Relaxed structures: BaWO4

In BaWO4, one W atom in 8 was replaced by Ti, Zr or Hf. All runs used one cell of 48 atoms, in which the atoms and the lattice relaxed.

Ti substituting for W in BaWO4 (I41/a), 1 in 8, spin-polarized, relaxed in r2SCAN:
{"group": "I-4", "cell": {"a": 7.982, "c": 25.403}, "sites": [["Ba", "4e", 0, 0, 0.2498], ["Ba", "4f", 0, 0.5, 0.0008], ["Ba", "8g", 0.2477, 0.7482, 0.8751], ["O", "8g", 0.0517, 0.6778, 0.7893], ["O", "8g", 0.0531, 0.6776, 0.2893], ["O", "8g", 0.0537, 0.177, 0.0394], ["O", "8g", 0.054, 0.1852, 0.5383], ["O", "8g", 0.0689, 0.302, 0.4132], ["O", "8g", 0.072, 0.8027, 0.6649], ["O", "8g", 0.0724, 0.8031, 0.1641], ["O", "8g", 0.0765, 0.304, 0.9147], ["Ti", "2b", 0, 0, 0.5], ["W", "2a", 0, 0, 0], ["W", "2c", 0, 0.5, 0.25], ["W", "2d", 0, 0.5, 0.75], ["W", "8g", 0.248, 0.2495, 0.3746]]}

Ti substituting for W in BaWO4 (I41/a), 1 in 8, spin-polarized, relaxed in PBEsol:
{"group": "I-4", "cell": {"a": 7.923, "c": 25.136}, "sites": [["Ba", "4e", 0, 0, 0.2498], ["Ba", "4f", 0, 0.5, 0.0003], ["Ba", "8g", 0.2476, 0.2512, 0.6247], ["O", "8g", 0.0506, 0.1866, 0.539], ["O", "8g", 0.0509, 0.6798, 0.7898], ["O", "8g", 0.0514, 0.6799, 0.2897], ["O", "8g", 0.0528, 0.1793, 0.0398], ["O", "8g", 0.0673, 0.3027, 0.4136], ["O", "8g", 0.0697, 0.802, 0.1647], ["O", "8g", 0.0703, 0.8017, 0.6652], ["O", "8g", 0.0737, 0.3014, 0.9152], ["Ti", "2b", 0, 0, 0.5], ["W", "2a", 0, 0, 0], ["W", "2c", 0, 0.5, 0.25], ["W", "2d", 0, 0.5, 0.75], ["W", "8g", 0.2482, 0.2504, 0.3746]]}

Ti substituting for W in BaWO4 (I41/a), 1 in 8, spin-polarized, relaxed in r2SCANh:
{"group": "I-4", "cell": {"a": 7.974, "c": 25.345}, "sites": [["Ba", "4e", 0, 0, 0.2497], ["Ba", "4f", 0, 0.5, 0.0011], ["Ba", "8g", 0.247, 0.7487, 0.8749], ["O", "8g", 0.0513, 0.6775, 0.7892], ["O", "8g", 0.053, 0.1767, 0.0394], ["O", "8g", 0.0531, 0.6772, 0.2892], ["O", "8g", 0.0562, 0.1852, 0.5378], ["O", "8g", 0.069, 0.3004, 0.4132], ["O", "8g", 0.0719, 0.8024, 0.665], ["O", "8g", 0.0732, 0.8028, 0.164], ["O", "8g", 0.0772, 0.3048, 0.9147], ["Ti", "2b", 0, 0, 0.5], ["W", "2a", 0, 0, 0], ["W", "2c", 0, 0.5, 0.25], ["W", "2d", 0, 0.5, 0.75], ["W", "8g", 0.2479, 0.2489, 0.3746]]}

Ti substituting for W in BaWO4 (I41/a), 1 in 8, spin-polarized, relaxed in HSE06:
{"group": "I-4", "cell": {"a": 7.999, "c": 25.505}, "sites": [["Ba", "4e", 0, 0, 0.2498], ["Ba", "4f", 0, 0.5, 0.0012], ["Ba", "8g", 0.2469, 0.7488, 0.8749], ["O", "8g", 0.053, 0.6764, 0.7889], ["O", "8g", 0.0543, 0.1757, 0.039], ["O", "8g", 0.0547, 0.6761, 0.2888], ["O", "8g", 0.0581, 0.1846, 0.537], ["O", "8g", 0.0698, 0.3015, 0.4128], ["O", "8g", 0.0727, 0.804, 0.6646], ["O", "8g", 0.0743, 0.8041, 0.1636], ["O", "8g", 0.0783, 0.3063, 0.9142], ["Ti", "2b", 0, 0, 0.5], ["W", "2a", 0, 0, 0], ["W", "2c", 0, 0.5, 0.25], ["W", "2d", 0, 0.5, 0.75], ["W", "8g", 0.2477, 0.2488, 0.3746]]}

Zr substituting for W in BaWO4 (I41/a), 1 in 8, spin-polarized, relaxed in r2SCAN:
{"group": "I-4", "cell": {"a": 8.027, "c": 25.248}, "sites": [["Ba", "4e", 0, 0, 0.2494], ["Ba", "4f", 0, 0.5, 0.0008], ["Ba", "8g", 0.2449, 0.7508, 0.8745], ["O", "8g", 0.0482, 0.6781, 0.7894], ["O", "8g", 0.0499, 0.177, 0.0397], ["O", "8g", 0.0521, 0.6774, 0.2893], ["O", "8g", 0.0542, 0.2001, 0.542], ["O", "8g", 0.0686, 0.2889, 0.4152], ["O", "8g", 0.0694, 0.8006, 0.6657], ["O", "8g", 0.0754, 0.3041, 0.9143], ["O", "8g", 0.0761, 0.7969, 0.1636], ["W", "2a", 0, 0, 0], ["W", "2c", 0, 0.5, 0.25], ["W", "2d", 0, 0.5, 0.75], ["W", "8g", 0.2446, 0.7532, 0.625], ["Zr", "2b", 0, 0, 0.5]]}

Zr substituting for W in BaWO4 (I41/a), 1 in 8, spin-polarized, relaxed in PBEsol:
{"group": "I-4", "cell": {"a": 7.968, "c": 24.971}, "sites": [["Ba", "4e", 0, 0, 0.2492], ["Ba", "4f", 0, 0.5, 0.0001], ["Ba", "8g", 0.2466, 0.7493, 0.8749], ["O", "8g", 0.0472, 0.2014, 0.5432], ["O", "8g", 0.0474, 0.6801, 0.7899], ["O", "8g", 0.0497, 0.1791, 0.0401], ["O", "8g", 0.0506, 0.6797, 0.2898], ["O", "8g", 0.0667, 0.2897, 0.4157], ["O", "8g", 0.0679, 0.7997, 0.6661], ["O", "8g", 0.0721, 0.3009, 0.9148], ["O", "8g", 0.0739, 0.7953, 0.1641], ["W", "2a", 0, 0, 0], ["W", "2c", 0, 0.5, 0.25], ["W", "2d", 0, 0.5, 0.75], ["W", "8g", 0.2451, 0.7532, 0.6248], ["Zr", "2b", 0, 0, 0.5]]}

Zr substituting for W in BaWO4 (I41/a), 1 in 8, spin-polarized, relaxed in r2SCANh:
{"group": "I-4", "cell": {"a": 8.019, "c": 25.2}, "sites": [["Ba", "4e", 0, 0, 0.2494], ["Ba", "4f", 0, 0.5, 0.0009], ["Ba", "8g", 0.2443, 0.7516, 0.8743], ["O", "8g", 0.0478, 0.6778, 0.7893], ["O", "8g", 0.049, 0.1768, 0.0397], ["O", "8g", 0.0522, 0.6769, 0.2892], ["O", "8g", 0.0571, 0.2001, 0.5415], ["O", "8g", 0.069, 0.2874, 0.4152], ["O", "8g", 0.0693, 0.8003, 0.6657], ["O", "8g", 0.0758, 0.3047, 0.9142], ["O", "8g", 0.0767, 0.7966, 0.1635], ["W", "2a", 0, 0, 0], ["W", "2c", 0, 0.5, 0.25], ["W", "2d", 0, 0.5, 0.75], ["W", "8g", 0.2442, 0.7531, 0.625], ["Zr", "2b", 0, 0, 0.5]]}

Zr substituting for W in BaWO4 (I41/a), 1 in 8, spin-polarized, relaxed in HSE06:
{"group": "I-4", "cell": {"a": 8.043, "c": 25.387}, "sites": [["Ba", "4e", 0, 0, 0.2497], ["Ba", "4f", 0, 0.5, 0.0008], ["Ba", "8g", 0.2439, 0.7513, 0.8744], ["O", "8g", 0.0498, 0.6767, 0.7889], ["O", "8g", 0.051, 0.1757, 0.0392], ["O", "8g", 0.0536, 0.6758, 0.2889], ["O", "8g", 0.0608, 0.1993, 0.5404], ["O", "8g", 0.07, 0.2902, 0.4146], ["O", "8g", 0.0708, 0.8023, 0.6653], ["O", "8g", 0.0768, 0.7988, 0.1633], ["O", "8g", 0.0775, 0.3063, 0.9137], ["W", "2a", 0, 0, 0], ["W", "2c", 0, 0.5, 0.25], ["W", "2d", 0, 0.5, 0.75], ["W", "8g", 0.2451, 0.7532, 0.6252], ["Zr", "2b", 0, 0, 0.5]]}

Hf substituting for W in BaWO4 (I41/a), 1 in 8, spin-polarized, relaxed in r2SCAN:
{"group": "I-4", "cell": {"a": 8.022, "c": 25.267}, "sites": [["Ba", "4e", 0, 0, 0.2494], ["Ba", "4f", 0, 0.5, 0.0006], ["Ba", "8g", 0.2455, 0.7504, 0.8745], ["Hf", "2b", 0, 0, 0.5], ["O", "8g", 0.0488, 0.678, 0.7894], ["O", "8g", 0.0505, 0.177, 0.0396], ["O", "8g", 0.0522, 0.6774, 0.2893], ["O", "8g", 0.0535, 0.198, 0.5418], ["O", "8g", 0.0689, 0.2908, 0.415], ["O", "8g", 0.0699, 0.8008, 0.6656], ["O", "8g", 0.0751, 0.3037, 0.9143], ["O", "8g", 0.0756, 0.7976, 0.1637], ["W", "2a", 0, 0, 0], ["W", "2c", 0, 0.5, 0.25], ["W", "2d", 0, 0.5, 0.75], ["W", "8g", 0.2454, 0.7529, 0.625]]}

Hf substituting for W in BaWO4 (I41/a), 1 in 8, spin-polarized, relaxed in PBEsol:
{"group": "I-4", "cell": {"a": 7.964, "c": 24.988}, "sites": [["Ba", "4e", 0, 0, 0.2493], ["Ba", "4f", 0, 0.5, 0.5], ["Ba", "8g", 0.2468, 0.7495, 0.8749], ["Hf", "2b", 0, 0, 0.5], ["O", "8g", 0.048, 0.68, 0.7899], ["O", "8g", 0.0484, 0.1999, 0.5427], ["O", "8g", 0.0498, 0.1792, 0.04], ["O", "8g", 0.0506, 0.6797, 0.2898], ["O", "8g", 0.067, 0.2916, 0.4154], ["O", "8g", 0.0682, 0.7998, 0.6659], ["O", "8g", 0.0722, 0.3006, 0.9148], ["O", "8g", 0.0734, 0.7963, 0.1642], ["W", "2a", 0, 0, 0], ["W", "2c", 0, 0.5, 0.25], ["W", "2d", 0, 0.5, 0.75], ["W", "8g", 0.2459, 0.7529, 0.6249]]}

Hf substituting for W in BaWO4 (I41/a), 1 in 8, spin-polarized, relaxed in r2SCANh:
{"group": "I-4", "cell": {"a": 8.014, "c": 25.213}, "sites": [["Ba", "4e", 0, 0, 0.2494], ["Ba", "4f", 0, 0.5, 0.0008], ["Ba", "8g", 0.2448, 0.7512, 0.8744], ["Hf", "2b", 0, 0, 0.5], ["O", "8g", 0.0483, 0.6778, 0.7893], ["O", "8g", 0.0494, 0.1768, 0.0396], ["O", "8g", 0.0524, 0.6769, 0.2892], ["O", "8g", 0.0563, 0.1982, 0.5413], ["O", "8g", 0.0692, 0.2888, 0.4151], ["O", "8g", 0.0697, 0.8005, 0.6656], ["O", "8g", 0.0755, 0.3045, 0.9142], ["O", "8g", 0.0764, 0.7971, 0.1635], ["W", "2a", 0, 0, 0], ["W", "2c", 0, 0.5, 0.25], ["W", "2d", 0, 0.5, 0.75], ["W", "8g", 0.2447, 0.7529, 0.625]]}

Hf substituting for W in BaWO4 (I41/a), 1 in 8, spin-polarized, relaxed in HSE06:
{"group": "I-4", "cell": {"a": 8.04, "c": 25.394}, "sites": [["Ba", "4e", 0, 0, 0.2496], ["Ba", "4f", 0, 0.5, 0.0007], ["Ba", "8g", 0.2444, 0.751, 0.8744], ["Hf", "2b", 0, 0, 0.5], ["O", "8g", 0.0503, 0.6766, 0.7889], ["O", "8g", 0.0511, 0.1758, 0.0392], ["O", "8g", 0.0541, 0.6758, 0.2888], ["O", "8g", 0.0592, 0.198, 0.5405], ["O", "8g", 0.0701, 0.2909, 0.4146], ["O", "8g", 0.0711, 0.8025, 0.6652], ["O", "8g", 0.0769, 0.306, 0.9137], ["O", "8g", 0.077, 0.7989, 0.1632], ["W", "2a", 0, 0, 0], ["W", "2c", 0, 0.5, 0.25], ["W", "2d", 0, 0.5, 0.75], ["W", "8g", 0.2452, 0.7531, 0.6251]]}
